Relaxed structures: Hf2Ti2Cr3N7

The amount of As in Hf2Ti2Cr3N7 was varied, by putting it in place of one N atom (site 6 of 7) in cells of 42 and 14 atoms. In each cell the atoms and the lattice relaxed.

As substituting for N (site 6 of 7) in Hf2Ti2Cr3N7 (R3m), 4.76% As, spin-polarized, relaxed in PBEsol (doubtful):
42
Lattice="0.0209 -5.3081 0.0432 -4.6283 2.6721 -0.0864 1.3057 -0.7538 -16.9935" pbc="T T T"
N -1.858 -4.222 -15.904
N 1.216 -4.242 -15.879
N -0.325 -1.566 -15.922
Ti -1.852 -2.42 -14.783
Ti -3.437 0.18 -14.826
Ti -0.394 -5.067 -14.596
N -0.417 -3.359 -13.464
N -1.906 -0.593 -13.507
As -3.415 -3.323 -12.872
Cr -3.469 -0.879 -12.48
Cr -0.951 -1.862 -12.437
Cr -1.506 -4.425 -11.871
N -1.43 -2.731 -10.752
N -2.956 -0.03 -10.795
N 0.071 -5.335 -10.634
Hf -3.03 -3.545 -9.567
Hf -1.463 -0.935 -9.556
Hf 0.1 -3.571 -9.513
N -1.48 -4.44 -8.227
N -3.024 -1.784 -8.229
N 0.056 -1.795 -8.186
Cr 0.05 -5.324 -7.052
Cr -1.505 -2.659 -7.089
Cr -3.056 0 -7.132
N -3.054 -3.531 -6.045
N 0.028 -3.543 -6.003
N -1.523 -0.887 -6.046
Ti -1.519 -4.418 -4.874
Ti -3.072 -1.756 -4.899
Ti 0.007 -1.767 -4.856
N 0.001 -5.295 -3.651
N -1.549 -2.635 -3.694
N -3.098 0.025 -3.738
Cr -3.099 -3.506 -2.661
Cr -1.571 -0.853 -2.657
Cr -0.025 -3.519 -2.614
N -1.571 -4.387 -1.512
N -3.127 -1.725 -1.543
N -0.048 -1.735 -1.5
Hf -3.147 0.061 -0.275
Hf -0.062 -5.259 -0.175
Hf -1.604 -2.611 -0.232

As substituting for N (site 6 of 7) in Hf2Ti2Cr3N7 (R3m), 14.3% As, spin-polarized, relaxed in PBEsol:
14
Lattice="-3.0521 0 0 1.5261 -2.6432 0 1.5261 0.8811 18.0377" pbc="T T T"
N -1.526 -0.881 0.854
Ti 0 -1.762 1.958
As 0 0 4.016
Cr -1.526 -0.881 5.935
N 0 -1.762 6.806
Hf 0 0 8.145
N 1.526 -0.881 9.467
Cr 0 -1.762 10.647
N 0 0 11.672
Ti 1.526 -0.881 12.862
N 0 -1.762 14.045
Cr 0 0 15.068
N 1.526 -0.881 16.242
Hf 0 -1.762 17.565
